Hf3Si5C4Ge4 (Pm)

This crystal was built from Sn3Si5C4Ge4 (Pm; itself made from SiC by substitution) by replacing Sn by Pb, then replacing Pb by Hf.

How was it computed?
PBEsol: plane-wave DFT (VASP), gave the structure
PET-OMAD-S: machine-learned potential, relaxed for itself

Computing times, on virtual CPUs of a shared server
Method | k-points | One run
PBEsol (VASP) | 6×10×2 | 2.7 min on 6 CPUs
r2SCAN (VASP) | 6×10×2 | 4 min on 6 CPUs
PET-OMAD-S | n/a | under 1 s on 1 CPU
One run is the wall time to compute the 16-atom cell from scratch, at fixed geometry with those k-points, plus any analysis of its bands, orbitals and charges, which differs between methods.

An atom moved by 0.9 Å as the cell relaxed, so its bonds may not be those that it was built with. A machine-learned potential finds that this structure, once disturbed, distorts and gains at least 15 meV per atom. The density of states is a broadened average over interpolated bands, and can be 20% or more from the value at the Fermi level itself. The formation energy's elemental references include diamond-cubic C. The k-mesh alone can make changes of about 3% in the density of states, so its trend here is hardly resolved.

Where are the atoms?
The crystal is monoclinic (Pm). Its primitive cell in extended XYZ format, in Å:
16
Lattice="5.1616 0 -0.2079 0 3.1384 0 -0.9089 0 14.5255" pbc="T T T"
C 1.017 1.569 11.429
C 1.504 0 3.472
C 3.37 0 10.597
C 4.069 1.569 3.309
Si -0.34 1.569 12.813
Si 4.91 0 2.757
Si 4.269 1.569 5.229
Si 2.541 1.569 10.183
Si 2.283 1.569 2.889
Ge 3.749 0 7.438
Ge 4.839 0 0.319
Ge 1.212 1.569 7.977
Ge 2.15 1.569 0.354
Hf 1.574 0 5.748
Hf 0.173 0 10.021
Hf 2.315 0 12.594

What is known of its stability?
At 0 K, PET-OMAD-S finds it unstable, with imaginary vibration in a supercell of 64 atoms (down to 107i cm⁻¹).

What does the calculation predict?
Formation energy (eV/atom): PBEsol gives −0.033, PET-OMAD-S gives −0.048
Volume per atom (Å³): PBEsol gives 14.67, PET-OMAD-S gives 14.60
Bulk modulus (GPa): PET-OMAD-S gives 120
Density of states within 0.4 eV of E_F (states/eV per atom): PBEsol gives 0.32

It has no band gap in PBEsol, and the states at the Fermi level are mainly Hf d and Ge p.